Nb2TiAu2 (I4/mmm)

This crystal was derived from Nb2VAu2 (I4/mmm) by replacing V by Ti.

Method
The geometry is from r2SCAN (our DFT code, 500 eV cutoff) under symmetry constraints. Values from the hybrid HSE06 (our DFT code) follow a separate relaxation.

Computing times, on virtual CPUs of a shared AMD EPYC server
Method | k-points | One run
r2SCAN (our DFT code) | 11×11×11 | 78 s on 1 CPU
LAK (VASP) | 11×11×11 | not given
r2SCAN-L (VASP) | 11×11×11 | not given
HSE06 (our DFT code) | 9×9×9 | 47 s on 8 CPUs
One run is the wall time to compute the 5-atom cell from scratch, at fixed geometry with those k-points, plus any analysis of its bands, orbitals and charges, which differs between methods.

The plasma energy is the unscreened one, from the bands' slopes on the Fermi surface, which was sampled on a fine grid of its own, and not on the k-mesh. It is not the plasmon's energy, which is shifted by transitions between bands. Among metals that have been measured, Drude fits to optical data mostly come within 10% of such values for simple and noble metals. They are up to about 40% lower for transition metals and their compounds, and lower still for strongly correlated ones. The mean over directions is a root mean square, and can be far from the value in any one direction: here the values in the basal plane and along c differ by a factor of up to 1.6. Spin-orbit coupling can matter with Au: in tests on metals with 5d elements, it lowered the plasma energy by 5% typically and 17% at most. The resistivity is only the part that phonons cause in a perfect, ordered crystal, by the Boltzmann equation with harmonic phonons and no thermal expansion. In tests, half of 74 compounds measured 1.1 to 2 times r2SCAN's value, or 1.2 to 2.1 times PBEsol's, in part from their defects. A quarter measured more, carbides often several times as much, and a few about a third less than was computed. Spin-orbit coupling is left out, and can matter with Au: in tests with Ta, W, Re, Ir and Pt, leaving it out put the resistivity 4 to 36% low. With a mean free path under about 3 nm a real metal's resistivity begins to saturate. That is left out, and may be why PBEsol puts titanium's and vanadium's about 25% high. Vanadium's is 60% high in r2SCAN, which makes its coupling too strong. The mean over directions is the inverse of the mean conductivity, and is near a polycrystal's value. HSE06 tends to make a metal's bands too wide and its moments too large, so a GGA is often nearer to measurement.

Structure
data_Nb2TiAu2
_symmetry_space_group_name_H-M 'I4/mmm'
_symmetry_Int_Tables_number 139
_cell_length_a 3.378
_cell_length_b 3.378
_cell_length_c 15.259
_cell_angle_alpha 90
_cell_angle_beta 90
_cell_angle_gamma 90
loop_
_atom_site_label
_atom_site_fract_x
_atom_site_fract_y
_atom_site_fract_z
Ti1 0 0 0
Nb1 0 0 0.4006
Au1 0 0 0.1978

Properties
Property | r2SCAN | HSE06
Formation energy (eV/atom) | −0.146 | −0.109
Volume per atom (Å³) | 17.41 | 17.27
Resistivity from phonons at 300 K (mean over directions), in μΩ cm | 47.5 | n/a
Drude plasma energy (mean over directions), in eV | 4.08 | n/a

It has no band gap in r2SCAN, and the states at the Fermi level are mainly Nb d and Ti d. It has none in HSE06 either.

Stability
At 0 K, r2SCAN finds no imaginary vibration in a supercell of 320 atoms.